Relaxed structures: InB4P5

In InB4P5, one In atom in 5 was replaced by Al, Si or Cd. All runs used one cell of 50 atoms, in which the atoms and the lattice relaxed.

InB4P5 (started in Imm2), relaxed in PBEsol (doubtful: it relaxed to a cell whose proportions differ from the given one's by over 8%):
{"group": "Cm", "cell": {"a": 5.813, "b": 17.223, "c": 3.287, "beta": 124.43}, "sites": [["B", "4b", 0.4928, 0.2915, 0.9928], ["B", "4b", 0.4987, 0.111, 0.9987], ["In", "2a", 0.4855, 0.5, 0.9854], ["P", "2a", 0.3612, 0, 0.8611], ["P", "4b", 0.227, 0.3776, 0.7271], ["P", "4b", 0.2331, 0.2007, 0.7332]]}

Al substituting for In in InB4P5 (Imm2), 1 in 5, relaxed in r2SCAN:
50
Lattice="-6.6736 0 4.817 3.3367 0 9.6339 -5.0051 8.5475 -2.4085" pbc="T T T"
B -3.343 3.558 0.039
B -3.345 6.686 -0.025
P -3.348 2.071 1.329
P -6.665 5.133 1.27
P -3.344 5.135 1.273
B -5.012 1.876 2.43
B -1.66 1.863 2.382
B -5 5 2.444
B -1.669 4.998 2.442
P -1.691 0 3.123
P -8.342 3.426 3.691
P -5.005 3.428 3.691
P -1.66 3.415 3.679
P -8.337 6.472 3.727
P -5.001 6.483 3.737
B -6.674 3.532 4.846
B -3.334 3.551 4.845
B -6.672 6.653 4.817
B -3.332 6.676 4.836
In -3.347 0 4.869
In -0.01 0 4.851
P -6.673 1.981 6.066
P -3.332 2.075 6.136
P 0.005 2.065 6.146
P -6.675 5.105 6.103
P -3.337 5.121 6.1
B -5.013 1.861 7.2
B -1.667 1.894 7.226
B -5.012 4.99 7.264
B -1.669 5.016 7.255
P -5.001 0 7.946
P -1.647 0 7.941
P 1.74 0 8.023
P -5.013 3.413 8.499
P -1.67 3.443 8.512
P -1.668 6.566 8.475
P -8.342 6.479 8.554
P -5.016 6.477 8.554
B -3.329 6.685 9.608
In -3.323 0 9.673
In 0.008 0 9.687
B -6.668 3.547 9.669
B -3.338 3.55 9.667
B -6.68 6.671 9.655
P -6.674 5.119 10.917
P -3.337 2.069 10.962
B -5 1.871 12.061
B -5.003 4.997 12.071
P -1.741 0 12.837
Al -3.336 0 14.428

Al substituting for In in InB4P5 (Imm2), 1 in 5, relaxed in PBEsol (doubtful: it relaxed to a cell whose proportions differ from the given one's by over 8%):
50
Lattice="-6.6036 0 4.7873 3.3014 0 9.5741 -4.9525 8.5365 -2.3934" pbc="T T T"
Al -0.001 0 0.005
B -3.307 3.56 0.036
B -3.31 6.667 -0.02
P -3.312 2.082 1.322
P -6.595 5.123 1.266
P -3.308 5.126 1.268
B -4.959 1.877 2.419
B -1.642 1.871 2.374
B -4.948 4.985 2.426
B -1.653 4.984 2.424
P -1.671 0 3.074
P -8.255 3.423 3.67
P -4.953 3.425 3.67
P -1.643 3.414 3.659
P -8.25 6.45 3.705
P -4.949 6.459 3.715
In -0.011 0 4.837
B -6.604 3.538 4.815
B -3.299 3.555 4.812
B -6.603 6.637 4.793
B -3.298 6.663 4.81
In -3.31 0 4.852
P -6.603 1.999 6.033
P -3.297 2.087 6.098
P 0.004 2.077 6.108
P -6.605 5.098 6.068
P -3.302 5.114 6.064
B -4.961 1.869 7.161
B -1.65 1.9 7.187
B -4.958 4.976 7.216
B -1.652 4.999 7.208
P -4.951 0 7.867
P -1.63 0 7.863
P 1.725 0 7.944
P -4.959 3.41 8.449
P -1.651 6.538 8.427
P -1.653 3.438 8.461
P -8.254 6.458 8.501
P -4.963 6.454 8.503
In -3.29 0 9.625
In 0.009 0 9.641
B -6.599 3.552 9.607
B -3.304 3.552 9.605
B -6.61 6.659 9.6
B -3.293 6.666 9.554
P -3.302 2.079 10.895
P -6.604 5.112 10.851
B -4.949 1.874 11.99
B -4.95 4.982 11.993
P -1.729 0 12.733

Al substituting for In in InB4P5 (Imm2), 1 in 5, relaxed in HSE06:
50
Lattice="-6.6526 0 4.8033 3.3262 0 9.6067 -4.9894 8.519 -2.4017" pbc="T T T"
B -3.332 3.548 0.037
B -3.335 6.66 -0.025
P -3.336 2.067 1.327
P -6.644 5.115 1.267
P -3.334 5.117 1.27
B -4.996 1.87 2.422
B -1.654 1.86 2.376
B -4.984 4.981 2.435
B -1.665 4.979 2.433
P -1.687 0 3.111
P -8.316 3.415 3.681
P -4.989 3.417 3.681
P -1.654 3.404 3.669
P -8.311 6.448 3.719
P -4.985 6.459 3.728
In -0.011 0 4.837
B -6.653 3.524 4.831
B -3.323 3.542 4.829
B -6.651 6.633 4.804
B -3.322 6.653 4.822
In -3.339 0 4.857
P -6.652 1.981 6.052
P -3.321 2.071 6.12
P 0.005 2.06 6.13
P -6.654 5.089 6.086
P -3.326 5.104 6.083
B -4.998 1.859 7.18
B -1.662 1.886 7.206
B -4.996 4.971 7.242
B -1.664 4.995 7.232
P -4.987 0 7.918
P -1.642 0 7.919
P 1.735 0 7.997
P -4.997 3.402 8.475
P -1.664 3.43 8.488
P -8.316 6.454 8.532
P -5 6.452 8.532
P -1.663 6.538 8.454
In -3.316 0 9.646
B -6.647 3.538 9.64
B -3.328 3.54 9.638
B -6.659 6.649 9.627
B -3.318 6.659 9.581
In 0.011 0 9.662
P -3.326 2.065 10.933
P -6.653 5.102 10.886
B -4.985 1.866 12.027
B -4.986 4.977 12.034
P -1.736 0 12.797
Al -3.325 0 14.392

Si substituting for In in InB4P5 (Imm2), 1 in 5, relaxed in r2SCAN:
50
Lattice="-6.6525 0 4.7723 3.3256 0 9.5435 -4.989 8.5989 -2.3856" pbc="T T T"
B -3.34 3.585 0.044
B -3.332 6.737 -0.041
P -6.636 5.166 1.247
P -3.351 2.087 1.319
P -3.339 5.172 1.253
B -1.654 1.865 2.336
B -5.009 1.905 2.436
B -4.977 5.041 2.421
B -1.663 5.034 2.422
P -1.697 0 3.05
P -1.647 3.433 3.632
P -8.318 3.456 3.657
P -4.989 3.466 3.656
P -8.303 6.494 3.689
P -4.981 6.522 3.711
In -0.027 0 4.814
B -6.653 3.542 4.79
B -3.324 3.569 4.794
B -6.65 6.659 4.782
B -3.312 6.704 4.814
In -3.275 0 4.874
P -6.65 1.969 5.966
P -3.329 5.142 6.042
P -3.314 2.105 6.075
P 0.008 2.077 6.097
P -6.655 5.113 6.053
B -4.995 1.862 7.117
B -1.661 1.94 7.168
B -5.004 5.014 7.202
B -1.664 5.057 7.176
P -1.633 0 7.81
P -4.992 0 7.859
P 1.732 0 8.002
P -5.002 3.427 8.411
P -1.666 3.485 8.438
P -1.661 6.629 8.351
P -8.315 6.522 8.481
P -5.014 6.512 8.477
B -3.317 6.734 9.494
In -3.296 0 9.575
In -0.052 0 9.624
B -6.64 3.557 9.579
B -3.327 3.565 9.58
B -6.672 6.694 9.594
P -6.652 5.133 10.814
P -3.326 2.077 10.867
B -4.975 1.895 11.972
B -4.988 5.03 11.952
P -1.729 0 12.782
Si -3.328 0 14.275

Si substituting for In in InB4P5 (Imm2), 1 in 5, relaxed in PBEsol (doubtful: it relaxed to a cell whose proportions differ from the given one's by over 8%):
50
Lattice="-6.6049 0 4.7514 3.3011 0 9.5006 -4.953 8.5571 -2.3746" pbc="T T T"
B -3.315 3.575 0.04
B -3.31 6.701 -0.04
P -6.587 5.14 1.244
P -3.326 2.092 1.319
P -3.314 5.149 1.25
B -1.637 1.863 2.327
B -4.97 1.892 2.43
B -4.941 5.01 2.407
B -1.654 5.006 2.409
P -1.688 0 3.01
P -8.259 3.437 3.642
P -4.953 3.449 3.642
P -1.634 3.417 3.618
P -8.244 6.451 3.676
P -4.946 6.482 3.697
In -0.034 0 4.795
B -6.606 3.534 4.767
B -3.299 3.561 4.768
B -6.604 6.63 4.763
B -3.291 6.678 4.796
In -3.247 0 4.859
P -6.602 1.971 5.942
P -6.609 5.092 6.028
P -3.306 5.12 6.017
P -3.291 2.107 6.051
P 0.007 2.075 6.072
B -4.962 1.856 7.086
B -1.651 1.927 7.138
B -1.653 5.023 7.142
B -4.967 4.982 7.166
P -4.958 0 7.808
P -1.616 0 7.759
P 1.714 0 7.953
P -1.649 6.586 8.317
P -4.966 3.408 8.376
P -1.656 3.465 8.403
P -8.256 6.484 8.449
P -4.978 6.465 8.445
In -3.272 0 9.538
B -6.593 3.548 9.533
B -3.306 3.551 9.535
B -3.289 6.694 9.453
In -0.053 0 9.597
B -6.622 6.665 9.556
P -3.303 2.074 10.824
P -6.604 5.108 10.768
B -4.943 1.879 11.922
B -4.951 4.996 11.894
P -1.712 0 12.71
Si -3.305 0 14.22

Si substituting for In in InB4P5 (Imm2), 1 in 5, relaxed in HSE06:
50
Lattice="-6.6295 0 4.7573 3.3142 0 9.5137 -4.9719 8.5728 -2.3782" pbc="T T T"
B -3.328 3.577 0.042
B -3.321 6.713 -0.042
P -6.613 5.15 1.243
P -3.326 5.156 1.25
P -3.339 2.084 1.317
B -1.646 1.863 2.329
B -4.991 1.896 2.431
B -4.96 5.023 2.411
B -1.658 5.017 2.413
P -1.694 0 3.034
P -8.289 3.445 3.645
P -1.641 3.423 3.621
P -4.972 3.455 3.645
P -8.274 6.47 3.679
P -4.964 6.499 3.7
In -0.03 0 4.799
B -6.631 3.535 4.774
B -3.312 3.562 4.776
B -6.628 6.637 4.767
B -3.301 6.686 4.8
In -3.262 0 4.863
P -6.627 1.968 5.949
P -6.632 5.098 6.034
P -3.318 5.128 6.024
P -3.303 2.103 6.057
P 0.008 2.073 6.078
B -4.979 1.86 7.094
B -1.656 1.936 7.145
B -4.986 4.996 7.178
B -1.659 5.038 7.152
P -4.976 0 7.83
P -1.625 0 7.779
P 1.726 0 7.975
P -1.655 6.605 8.327
P -4.984 3.417 8.385
P -1.66 3.475 8.413
P -8.286 6.501 8.457
P -4.997 6.489 8.452
In -3.284 0 9.544
B -6.617 3.55 9.547
B -3.316 3.556 9.549
B -3.304 6.71 9.464
In -0.052 0 9.597
B -6.649 6.677 9.566
P -3.314 2.072 10.835
P -6.629 5.117 10.781
B -4.958 1.887 11.936
B -4.97 5.01 11.912
P -1.721 0 12.742
Si -3.317 0 14.237

Cd substituting for In in InB4P5 (Imm2), 1 in 5, relaxed in r2SCAN:
50
Lattice="-6.4964 0 4.8351 3.2461 0 9.667 -4.8712 8.7145 -2.416" pbc="T T T"
B -3.258 3.602 0.037
B -3.248 6.742 0.041
Cd -0.007 0 0.375
P -3.254 2.103 1.314
P -6.501 5.231 1.314
P -3.246 5.18 1.293
B -4.919 1.979 2.388
B -1.62 5.03 2.437
B -1.65 1.952 2.459
B -4.862 5.096 2.475
P -1.835 0 3.141
P -8.112 3.506 3.707
P -4.878 3.501 3.709
P -1.63 3.483 3.73
P -8.134 6.612 3.742
P -4.849 6.612 3.732
B -3.188 6.732 4.809
B -6.481 6.798 4.837
In -3.551 0 4.874
In -0.088 0 4.868
B -6.498 3.631 4.886
B -3.251 3.61 4.894
P 0.023 2.103 6.148
P -6.496 5.218 6.105
P -3.241 5.208 6.123
P -3.263 2.103 6.158
P -6.507 2.169 6.202
B -1.61 1.917 7.253
B -4.873 1.972 7.293
B -4.884 5.112 7.288
B -1.626 5.083 7.302
P 2.082 0 7.769
P -4.872 0 7.972
P -1.424 0 7.96
P -4.871 3.534 8.544
P -1.625 3.496 8.521
P -8.114 6.524 8.482
P -1.636 6.546 8.618
P -4.88 6.611 8.565
B -6.544 6.736 9.639
In -3.158 0 9.703
In 0.296 0 9.689
B -6.487 3.618 9.726
B -3.245 3.685 9.688
B -3.275 6.762 9.71
P -3.243 2.19 10.898
P -6.504 5.213 10.96
B -4.813 1.982 12.06
B -4.876 5.104 12.145
P -2.075 0 12.612

Cd substituting for In in InB4P5 (Imm2), 1 in 5, relaxed in PBEsol (doubtful: it relaxed to a cell whose proportions differ from the given one's by over 8%):
50
Lattice="-6.4528 0 4.8142 3.2235 0 9.6243 -4.8381 8.6616 -2.405" pbc="T T T"
B -3.237 3.588 0.035
B -3.225 6.706 0.048
Cd -0.007 0 0.356
P -3.232 2.101 1.312
P -6.456 5.198 1.313
P -3.224 5.15 1.29
B -4.88 1.955 2.385
B -1.608 4.992 2.426
B -1.637 1.937 2.454
B -4.829 5.053 2.464
P -1.837 0 3.104
P -8.06 3.477 3.692
P -4.844 3.473 3.697
P -1.618 3.464 3.718
P -8.078 6.56 3.732
P -4.819 6.561 3.714
In -0.095 0 4.846
B -3.174 6.704 4.791
B -6.439 6.754 4.82
In -3.526 0 4.867
B -6.455 3.61 4.863
B -3.23 3.599 4.873
P -3.24 2.102 6.137
P 0.019 2.1 6.119
P -6.454 5.186 6.08
P -3.221 5.185 6.097
P -6.464 2.158 6.178
B -1.601 1.907 7.225
B -4.84 1.956 7.267
B -4.852 5.074 7.254
B -1.617 5.052 7.268
P 2.053 0 7.719
P -4.841 0 7.916
P -1.396 0 7.899
P -8.059 6.486 8.448
P -4.839 3.511 8.509
P -1.616 3.475 8.485
P -4.847 6.56 8.531
P -1.626 6.504 8.583
B -3.223 3.669 9.645
B -6.495 6.707 9.605
In -3.128 0 9.651
In 0.295 0 9.661
B -6.444 3.609 9.683
B -3.252 6.724 9.673
P -3.221 2.176 10.853
P -6.459 5.188 10.916
B -4.789 1.957 12.01
B -4.844 5.063 12.092
P -2.049 0 12.543

Cd substituting for In in InB4P5 (Imm2), 1 in 5, relaxed in HSE06:
50
Lattice="-6.4751 0 4.8256 3.2347 0 9.6471 -4.8549 8.6762 -2.4107" pbc="T T T"
B -3.248 3.589 0.036
B -3.237 6.717 0.042
Cd -0.014 0 0.375
P -3.244 2.097 1.314
P -6.479 5.207 1.313
P -3.235 5.159 1.291
B -4.902 1.967 2.387
B -1.614 5.006 2.431
B -1.644 1.942 2.456
B -4.845 5.071 2.47
P -1.837 0 3.129
P -8.085 3.489 3.7
P -4.863 3.485 3.703
P -1.624 3.469 3.724
P -8.108 6.581 3.736
P -4.833 6.582 3.724
B -3.178 6.708 4.8
B -6.46 6.77 4.827
In -3.537 0 4.866
In -0.09 0 4.855
B -6.476 3.619 4.875
B -3.241 3.599 4.883
P -3.253 2.096 6.147
P 0.022 2.095 6.135
P -6.475 5.198 6.093
P -3.231 5.187 6.111
P -6.486 2.164 6.193
B -1.605 1.907 7.238
B -4.857 1.96 7.278
B -4.868 5.087 7.272
B -1.622 5.058 7.286
P 2.082 0 7.747
P -1.41 0 7.938
P -4.857 0 7.953
P -4.855 3.517 8.527
P -1.62 3.478 8.504
P -8.087 6.497 8.466
P -1.631 6.512 8.604
P -4.864 6.579 8.551
B -6.522 6.71 9.623
In -3.145 0 9.675
In 0.293 0 9.674
B -6.465 3.606 9.706
B -3.234 3.671 9.667
B -3.265 6.735 9.692
P -3.232 2.179 10.877
P -6.483 5.191 10.939
B -4.798 1.968 12.037
B -4.861 5.078 12.12
P -2.077 0 12.586
